Relaxed structures: InGaAlSb3

One point defect at a time was put into InGaAlSb3: Sb vacancy (next to 1 Al, 1 Ga and 2 In); Sb interstitial; Cu interstitial. The perfect cell has 36 atoms. Its lattice was held, and the atoms relaxed.

InGaAlSb3 (Cm), relaxed in PBEsol:
{"group": "Cm", "cell": {"a": 14.669, "b": 4.424, "c": 6.262, "beta": 115.24}, "sites": [["Al", "2a", 0.1649, 0.5, 0.6642], ["Ga", "2a", 0.0017, 0, 0.0016], ["In", "2a", 0.3336, 0, 0.3348], ["Sb", "2a", 0.0066, 0.5, 0.7686], ["Sb", "2a", 0.1594, 0, 0.4186], ["Sb", "2a", 0.3339, 0.5, 0.0621]]}

A neutral Sb vacancy (next to 1 Al, 1 Ga and 2 In) in InGaAlSb3 (Cm), 36-atom cell, spin-polarized, relaxed in PBEsol:
35
Lattice="7.3377 -6.6359 -0.0048 7.3377 6.6359 -0.0048 -5.3439 0 11.3274" pbc="T T T"
Ga -0.004 0 0.08
Sb 6.807 0 1.292
Sb 6.571 -4.469 1.425
Sb 6.571 4.469 1.425
In 4.035 0 1.89
In 11.061 -1.657 2.177
In 11.061 1.657 2.177
Sb 3.312 -2.331 3.332
Sb 3.312 2.331 3.332
Al 8.28 0 3.514
Al 8.001 -4.401 3.689
Al 8.001 4.401 3.689
Sb 7.388 -2.13 4.974
Sb 0.015 0 5.035
Sb 7.388 2.13 4.974
Ga 4.739 -2.159 5.554
Ga 4.739 2.159 5.554
Ga -2.421 0 5.98
Sb 4.138 -4.345 7.041
Sb 4.137 0 7.007
Sb 4.138 4.345 7.041
In 8.663 -2.172 7.493
In 1.358 0 7.543
In 8.663 2.172 7.493
Sb 0.604 -2.238 9.046
Sb 0.604 2.238 9.046
Sb 7.939 0 9.116
Al 5.252 0 9.446
Al 5.315 -4.398 9.482
Al 5.315 4.398 9.482
Sb -2.753 0 10.774
Sb 4.591 -2.199 10.858
Sb 4.591 2.199 10.858
Ga 1.964 -2.284 11.313
Ga 1.964 2.284 11.313

A neutral Sb interstitial in InGaAlSb3 (Cm), 36-atom cell, spin-polarized, relaxed in PBEsol:
37
Lattice="7.3377 -6.6359 -0.0048 7.3377 6.6359 -0.0048 -5.3439 0 11.3274" pbc="T T T"
Ga 7.306 2.235 0.005
Ga 7.299 -2.181 0.054
Ga 0.05 0.017 0.079
Sb 6.765 -4.411 1.409
Sb 6.795 0.029 1.408
Sb 6.748 4.441 1.392
In 11.313 -2.15 1.872
In 4.062 0.002 1.875
In 4.001 -4.372 1.961
Sb 3.254 -2.152 3.446
Sb 10.555 0.039 3.435
Sb 3.332 2.212 3.381
Al 0.728 2.126 3.715
Al 7.963 4.441 3.747
Al 7.931 -0.041 3.809
Sb 7.334 -2.356 5.024
Sb -0.171 -0.003 5.022
Sb 7.295 2.242 5.085
Ga 4.697 -2.376 5.605
Ga 4.685 2.388 5.622
Ga 4.613 -6.545 5.654
Sb 5.511 -0.204 6.732
Sb 4.041 -4.42 7.096
Sb 4.076 4.57 7.052
In 8.618 -2.238 7.551
In 0.951 -0.064 7.561
In 8.611 2.168 7.578
Sb 3.344 1.293 7.808
Sb 0.529 -2.277 9.156
Sb 7.967 -0.03 9.189
Sb 0.429 2.243 9.163
Al 5.169 -4.356 9.505
Al 5.298 0.063 9.489
Al 5.237 4.44 9.459
Sb 4.508 -2.134 10.778
Sb -2.739 0.022 10.808
Sb 4.584 2.262 10.863

A neutral Cu interstitial in InGaAlSb3 (Cm), 36-atom cell, relaxed in PBEsol:
37
Lattice="7.3377 -6.6359 -0.0048 7.3377 6.6359 -0.0048 -5.3439 0 11.3274" pbc="T T T"
Ga 7.434 -2.16 0.038
Ga 0.072 0.06 0.024
Ga 7.435 2.278 0.038
Sb 6.873 -4.374 1.415
Sb 6.872 0.059 1.395
Sb 6.874 4.492 1.413
In 4.093 -4.394 1.88
In 11.431 -2.114 1.87
In 4.097 0.06 1.856
Sb 3.376 2.268 3.449
Sb 3.375 -2.143 3.454
Sb 10.655 0.061 3.45
Al 0.726 -2.111 3.809
Al 8.026 0.058 3.788
Al 0.728 2.225 3.81
Cu 2.454 0.065 4.741
Sb 7.375 -2.175 5.11
Sb -0.148 0.056 5.131
Sb 7.374 2.289 5.11
Ga 4.793 -2.183 5.694
Ga 4.791 2.302 5.691
Ga 4.582 -6.577 5.767
Sb 4.163 0.06 7.005
Sb 4.152 -4.341 7.112
Sb 4.152 4.459 7.111
In 1.368 0.061 7.549
In 1.383 -4.359 7.585
In 1.383 4.479 7.585
Sb 0.681 -2.146 9.127
Sb 7.985 0.06 9.109
Sb 0.68 2.266 9.128
Al 5.341 0.061 9.435
Al -1.954 -2.145 9.469
Al -1.954 2.264 9.47
Sb 4.667 -2.152 10.766
Sb -2.691 0.06 10.765
Sb 4.668 2.273 10.768
